Relaxed structures from a DFT study of N on Se's site in GeSe (Pnma)

They can include metastable forms and reference structures, such as a clean host or a free molecule. Learned potentials proposed many of the starting structures, and made any amorphous part.

A periodic cell (24 Ge, 1 N and 23 Se atoms, net moment 1 μB), relaxed in DD-RSH-CAM:
48
Lattice="0 -3.7969 -9.0978 0 -11.3908 0 -10.9665 0 -4.5489" pbc="T T T"
Ge -9.713 -14.242 -13.111
Ge -9.646 -6.641 -13.096
Se -9.348 -12.325 -11.469
Se -9.263 -8.536 -11.412
Se -9.279 -4.734 -11.442
Ge -6.775 -8.491 -10.812
Ge -6.917 -12.641 -10.638
Ge -6.869 -4.321 -10.604
Ge -1.349 -12.368 -9.609
Ge -1.34 -8.572 -9.631
Ge -1.334 -4.784 -9.634
N -7.472 -2.794 -9.59
Se -7.136 -10.459 -9.157
Se -7.131 -6.559 -9.145
Se -3.825 -12.406 -9.032
Se -3.805 -8.595 -9.023
Se -3.812 -4.785 -9.034
Ge -9.146 -2.826 -8.784
Ge -9.584 -10.409 -8.642
Ge -9.58 -6.637 -8.646
Ge -4.165 -10.508 -7.351
Ge -4.139 -6.699 -7.348
Ge -4.127 -2.909 -7.338
Se -9.22 -12.398 -7.058
Se -9.23 -4.647 -7.06
Se -9.313 -8.511 -6.919
Se -1.69 -10.467 -6.726
Se -1.662 -6.671 -6.726
Se -1.672 -2.871 -6.728
Ge -6.778 -12.293 -6.256
Ge -6.841 -8.496 -6.32
Ge -6.779 -4.694 -6.275
Ge -1.357 -12.357 -5.033
Ge -1.359 -8.565 -5.037
Ge -1.32 -4.764 -5.04
Se -7.234 -10.402 -4.63
Se -7.138 -6.601 -4.612
Se -7.182 -2.817 -4.597
Se -3.836 -12.388 -4.475
Se -3.835 -8.593 -4.484
Se -3.802 -4.795 -4.476
Ge -9.623 -6.621 -4.021
Ge -4.159 -10.492 -2.784
Ge -4.179 -6.704 -2.801
Ge -4.17 -2.912 -2.788
Se -1.663 -10.475 -2.194
Se -1.698 -6.682 -2.2
Se -1.693 -2.881 -2.209

A periodic cell (24 Ge and 24 Se atoms), relaxed in HSE06:
48
Lattice="0 -3.7969 -9.0978 0 -11.3908 0 -10.9665 0 -4.5489" pbc="T T T"
Ge -9.645 -14.22 -13.097
Se -9.3 -12.312 -11.425
Se -9.282 -8.515 -11.421
Se -9.287 -4.723 -11.426
Ge -6.819 -12.278 -10.841
Ge -6.801 -8.49 -10.825
Ge -6.81 -4.687 -10.84
Ge -1.324 -8.57 -9.639
Ge -1.315 -4.778 -9.64
Se -7.128 -6.594 -9.154
Se -7.139 -2.796 -9.162
Se -7.135 -10.395 -9.148
Se -3.767 -12.395 -9.04
Se -3.776 -8.601 -9.038
Se -3.772 -4.802 -9.042
Ge -9.592 -10.416 -8.586
Ge -9.585 -6.614 -8.59
Ge -9.599 -2.826 -8.575
Ge -4.127 -10.507 -7.368
Ge -4.133 -6.71 -7.372
Ge -4.125 -2.913 -7.372
Se -9.276 -12.304 -6.903
Se -9.275 -8.508 -6.91
Se -9.259 -4.723 -6.903
Se -1.663 -10.478 -6.731
Se -1.67 -6.678 -6.729
Se -1.663 -2.883 -6.727
Ge -6.824 -8.483 -6.259
Ge -6.813 -12.281 -6.246
Ge -6.796 -4.687 -6.238
Ge -1.347 -8.574 -5.053
Ge -1.346 -12.37 -5.048
Ge -1.355 -4.778 -5.045
Se -7.178 -10.386 -4.584
Se -7.167 -6.602 -4.581
Se -7.157 -2.795 -4.571
Se -3.811 -12.392 -4.488
Se -3.809 -8.6 -4.487
Se -3.821 -4.805 -4.491
Ge -9.637 -6.617 -4.002
Ge -9.631 -2.829 -4.003
Ge -4.14 -10.504 -2.811
Ge -4.146 -6.71 -2.812
Ge -4.148 -2.913 -2.82
Se -1.661 -10.477 -2.213
Se -1.666 -6.676 -2.213
Se -1.669 -2.882 -2.212
Ge -1.311 -8.569 -0.545

A periodic cell (24 Ge, 1 N and 23 Se atoms, charge +1), relaxed in HSE06:
48
Lattice="0 -3.7969 -9.0978 0 -11.3908 0 -10.9665 0 -4.5489" pbc="T T T"
Ge -9.784 -14.242 -13.076
Ge -9.64 -10.419 -13.077
Ge -9.66 -6.642 -13.051
Se -9.432 -12.337 -11.421
Se -9.263 -8.535 -11.37
Se -9.344 -4.721 -11.409
Ge -6.748 -8.485 -10.841
Ge -6.952 -12.584 -10.74
Ge -6.897 -4.378 -10.717
Ge -1.394 -8.562 -9.661
N -7.457 -2.8 -9.658
Se -7.103 -10.473 -9.192
Se -7.089 -6.538 -9.195
Se -3.809 -12.392 -9.062
Se -3.82 -4.79 -9.055
Se -3.842 -8.594 -9.041
Ge -9.539 -10.357 -8.755
Ge -9.53 -6.666 -8.748
Ge -8.596 -2.825 -8.31
Ge -4.152 -10.505 -7.373
Ge -4.163 -6.701 -7.374
Ge -4.142 -2.897 -7.401
Se -9.167 -12.361 -7.045
Se -9.284 -8.501 -6.987
Se -9.173 -4.684 -7.026
Se -1.704 -10.466 -6.736
Se -1.71 -6.673 -6.74
Se -1.733 -2.877 -6.729
Ge -6.841 -8.501 -6.29
Ge -6.598 -12.272 -6.078
Ge -6.567 -4.722 -6.057
Ge -1.408 -8.559 -5.051
Ge -1.431 -12.349 -5.048
Ge -1.423 -4.782 -5.049
Se -7.288 -10.373 -4.589
Se -3.908 -12.373 -4.481
Se -3.858 -8.601 -4.497
Se -7.141 -6.654 -4.525
Se -3.899 -4.802 -4.491
Se -7.161 -2.81 -4.475
Ge -4.167 -10.476 -2.782
Ge -4.199 -6.725 -2.807
Ge -4.213 -2.906 -2.795
Se -1.669 -10.485 -2.23
Se -1.714 -6.665 -2.237
Se -1.738 -2.887 -2.244
Ge -1.349 -8.567 -0.57
Ge -1.366 -1 -0.572

A periodic cell (24 Ge, 1 N and 23 Se atoms, charge +1), relaxed in DD-RSH-CAM:
48
Lattice="0 -3.7969 -9.0978 0 -11.3908 0 -10.9665 0 -4.5489" pbc="T T T"
Ge -9.673 -10.424 -13.053
Ge -9.808 -14.244 -13.042
Ge -9.692 -6.633 -13.023
Se -9.416 -12.337 -11.387
Se -9.242 -8.534 -11.353
Se -9.317 -4.724 -11.373
Ge -6.703 -8.487 -10.828
Ge -6.917 -12.576 -10.739
Ge -6.852 -4.38 -10.706
Ge -1.388 -8.561 -9.66
N -7.392 -2.795 -9.651
Se -7.08 -10.472 -9.184
Se -7.07 -6.545 -9.18
Se -3.801 -12.398 -9.057
Se -3.822 -4.789 -9.052
Se -3.842 -8.598 -9.04
Ge -9.534 -10.35 -8.789
Ge -9.526 -6.665 -8.784
Ge -8.609 -2.819 -8.369
Ge -4.157 -10.51 -7.366
Ge -4.178 -6.703 -7.369
Ge -4.144 -2.898 -7.386
Se -9.198 -12.364 -7.087
Se -9.198 -4.669 -7.07
Se -9.302 -8.502 -7.009
Se -1.695 -10.467 -6.741
Se -1.712 -6.673 -6.737
Se -1.725 -2.879 -6.715
Ge -6.861 -8.501 -6.308
Ge -6.633 -12.274 -6.097
Ge -6.603 -4.716 -6.08
Ge -1.393 -8.561 -5.05
Ge -1.424 -12.345 -5.036
Ge -1.421 -4.786 -5.031
Se -7.322 -10.376 -4.596
Se -3.906 -12.374 -4.482
Se -3.85 -8.603 -4.493
Se -7.168 -6.647 -4.542
Se -3.9 -4.805 -4.489
Se -7.196 -2.803 -4.491
Ge -4.162 -10.477 -2.773
Ge -4.205 -6.729 -2.8
Ge -4.225 -2.905 -2.793
Se -1.656 -10.489 -2.23
Se -1.713 -6.668 -2.237
Se -1.744 -2.884 -2.246
Ge -1.335 -8.569 -0.566
Ge -1.357 -1.003 -0.566
